LiLaSb2O7 (I-4m2)

This crystal was modelled from LiLaNb2O7 (I-4m2) by replacing Nb by Sb.

Method
LDA: plane-wave DFT (VASP), gave the structure
MACE-MPA-0: machine-learned potential, relaxed for itself
LAK: meta-GGA DFT (VASP), at the LDA geometry

Computing times, on virtual CPUs of a shared server
Method | k-points | One run
LDA (VASP) | 8×8×8 | 3.2 min on 1 CPU
LAK (VASP) | 8×8×8 | 6.9 min on 2 CPUs
MACE-MPA-0 | n/a | under 1 s on 1 CPU
One run is the wall time to compute the 11-atom cell from scratch, at fixed geometry with those k-points, plus any analysis of its bands, orbitals and charges, which differs between methods.

A machine-learned potential finds that this structure, once disturbed, distorts and gains at least 11 meV per atom.

Structure
The crystal is tetragonal (I-4m2). Its primitive cell in JSON:
{"lattice_angstrom": [[0.0, -3.8742, 0.0], [-3.8742, 0.0, 0.0], [1.9371, -1.9371, -9.6767]], "species": ["Li", "O", "O", "O", "O", "O", "O", "O", "Sb", "Sb", "La"], "fractional": [[0.75, 0.75, 0.5], [0.9125, 0.5875, 0.1751], [0.5, 0.5, 0.0], [0.5875, 0.9125, 0.8249], [0.7088, 0.2912, 0.5823], [0.4141, 0.0859, 0.1717], [0.2912, 0.7088, 0.4177], [0.0859, 0.4141, 0.8283], [0.6135, 0.3865, 0.773], [0.3865, 0.6135, 0.227], [0.0, 0.0, 0.0]]}

Properties
Method | Band gap (eV) | Formation energy (eV/atom) | Volume per atom (Å³) | Bulk modulus (GPa)
LDA | 0.28 | −2.266 | 13.20 | n/a
MACE-MPA-0 | n/a | −2.063 | 14.36 | 66
LAK | 1.13 | n/a | n/a | n/a

Stability
At 0 K, MACE-MPA-0 finds it unstable, with imaginary vibration in a supercell of 44 atoms (down to 175i cm⁻¹).